Relaxed structures: MoS2

One point defect at a time was put into MoS2: S vacancy; Mo-on-S antisite; S interstitial. The perfect cell has 24 atoms. Its lattice was held, and the atoms relaxed.

A neutral S interstitial in MoS2 (P63/mmc), 24-atom cell, relaxed in rev-vdW-DF2 (VASP):
{"group": "C2/m", "cell": {"a": 10.971, "b": 6.334, "c": 12.326, "beta": 90.0}, "sites": [["Mo", "4i", 0.2469, 0.5, 0.7745], ["Mo", "4i", 0.2493, 0, 0.7699], ["Mo", "8j", 0.0005, 0.2539, 0.7735], ["S", "2c", 0, 0, 0.5], ["S", "4i", 0.0831, 0.5, 0.3569], ["S", "4i", 0.0835, 0, 0.1019], ["S", "4i", 0.0852, 0, 0.3444], ["S", "4i", 0.0854, 0.5, 0.1018], ["S", "8j", 0.1656, 0.253, 0.6441], ["S", "8j", 0.1664, 0.2473, 0.8983]]}
